CoCu2Ag (P2/m)

This crystal was derived from NiCu2Al (P2/m; itself made from Al by substitution) by replacing Ni by Co, then replacing Al by Ag.

How was it computed?
GPAW relaxed the cell in PBE, with GPAW's PBE PAW data sets, plane waves to 650 eV, Gaussian smearing of 0.1 eV. That geometry also served for revTPSS (VASP).

Computing times, on virtual CPUs of a shared server
Method | k-points | One run
PBE (GPAW) | 9×13×9 | 2.8 min on 8 CPUs
revTPSS (VASP) | 9×13×9 | not given
One run is the wall time to compute the 4-atom cell from scratch, at fixed geometry with those k-points, plus any analysis of its bands, orbitals and charges, which differs between methods.

The cell's proportions changed by 31% as it relaxed. The density of states is a broadened average over interpolated bands, and can be 20% or more from the value at the Fermi level itself. The Fermi velocity is from interpolated bands, which at times puts it 10 to 20% too low. The spins were started parallel, and another order may lie lower.

Where are the atoms?
The crystal is monoclinic (P2/m). Its primitive cell in fractional coordinates:
a, b, c = 4.621, 2.62, 4.67 Å; α, β, γ = 90°, 109.97°, 90°
Ag 0.5 0.5 0
Co 0.5 0 0.5
Cu 0 0 0
Cu 0 0.5 0.5

What does the calculation predict?
Formation energy (eV/atom): PBE gives 0.271
Spin moment per atom (μB): PBE gives 0.37, revTPSS gives 0.45
Volume per atom (Å³): PBE gives 13.29
Density of states at E_F (states/eV per atom): PBE gives 0.85, revTPSS gives 0.70
Mean Fermi velocity (10⁵ m/s): PBE gives 2.9, revTPSS gives 3.4

It has no band gap in PBE, and the states at the Fermi level are mainly Co d. LDA in the program VASP has no result, as it relaxes the parent to another structure. Local-orbital PBE in the program SIESTA has no result, as it relaxes the parent to another structure.

What is known of its stability?
In PBE it is unstable against its elements.